Relaxed structures: Ti2Sn

In Ti2Sn, every Sn atom was replaced by Al, Ge or Pb. Each began in the structure of Ti2Sn, and the atoms and the lattice relaxed within its symmetry.

Ti2Sn (P63/mmc), relaxed in vdW-DF3-opt2 (Quantum ESPRESSO):
{"group": "P6_3/mmc", "cell": {"a": 4.721, "c": 5.595}, "sites": [["Sn", "2d", "1/3", "2/3", 0.75], ["Ti", "2a", 0, 0, 0], ["Ti", "2c", "1/3", "2/3", 0.25]]}

Ti2Ge (P63/mmc), relaxed in LDA (GPAW):
{"group": "P6_3/mmc", "cell": {"a": 4.416, "c": 5.242}, "sites": [["Ge", "2d", "1/3", "2/3", 0.75], ["Ti", "2a", 0, 0, 0], ["Ti", "2c", "1/3", "2/3", 0.25]]}

Ti2Ge (P63/mmc), relaxed in HSE06 (our DFT code):
{"group": "P6_3/mmc", "cell": {"a": 4.472, "c": 5.345}, "sites": [["Ge", "2d", "1/3", "2/3", 0.75], ["Ti", "2a", 0, 0, 0], ["Ti", "2c", "1/3", "2/3", 0.25]]}

Ti2Pb (P63/mmc), relaxed in PBEsol (our DFT code):
{"group": "P6_3/mmc", "cell": {"a": 4.767, "c": 5.642}, "sites": [["Pb", "2d", "1/3", "2/3", 0.75], ["Ti", "2a", 0, 0, 0], ["Ti", "2c", "1/3", "2/3", 0.25]]}

Ti2Pb (P63/mmc), relaxed in vdW-DF3-opt2 (Quantum ESPRESSO):
{"group": "P6_3/mmc", "cell": {"a": 4.799, "c": 5.668}, "sites": [["Pb", "2d", "1/3", "2/3", 0.75], ["Ti", "2a", 0, 0, 0], ["Ti", "2c", "1/3", "2/3", 0.25]]}

Ti2Pb (P63/mmc), relaxed in LDA (GPAW):
{"group": "P6_3/mmc", "cell": {"a": 4.712, "c": 5.569}, "sites": [["Pb", "2d", "1/3", "2/3", 0.75], ["Ti", "2a", 0, 0, 0], ["Ti", "2c", "1/3", "2/3", 0.25]]}

Ti2Pb (P63/mmc), relaxed in HSE06 (our DFT code):
{"group": "P6_3/mmc", "cell": {"a": 4.782, "c": 5.672}, "sites": [["Pb", "2d", "1/3", "2/3", 0.75], ["Ti", "2a", 0, 0, 0], ["Ti", "2c", "1/3", "2/3", 0.25]]}

Ti2Ge (P63/mmc), held on the lattice of Ti2Sn, spin-polarized, relaxed in r2SCAN (our DFT code):
{"group": "P6_3/mmc", "cell": {"a": 4.73, "c": 5.621}, "sites": [["Ge", "2d", "1/3", "2/3", 0.75], ["Ti", "2a", 0, 0, 0], ["Ti", "2c", "1/3", "2/3", 0.25]]}

Ti2Ge (P63/mmc), held on the lattice of Ti2Sn, spin-polarized, relaxed in PBEsol (our DFT code):
{"group": "P6_3/mmc", "cell": {"a": 4.692, "c": 5.568}, "sites": [["Ge", "2d", "1/3", "2/3", 0.75], ["Ti", "2a", 0, 0, 0], ["Ti", "2c", "1/3", "2/3", 0.25]]}

Ti2Ge (P63/mmc), held on the lattice of Ti2Sn, spin-polarized, relaxed in LDA (GPAW):
{"group": "P6_3/mmc", "cell": {"a": 4.642, "c": 5.498}, "sites": [["Ge", "2d", "1/3", "2/3", 0.75], ["Ti", "2a", 0, 0, 0], ["Ti", "2c", "1/3", "2/3", 0.25]]}
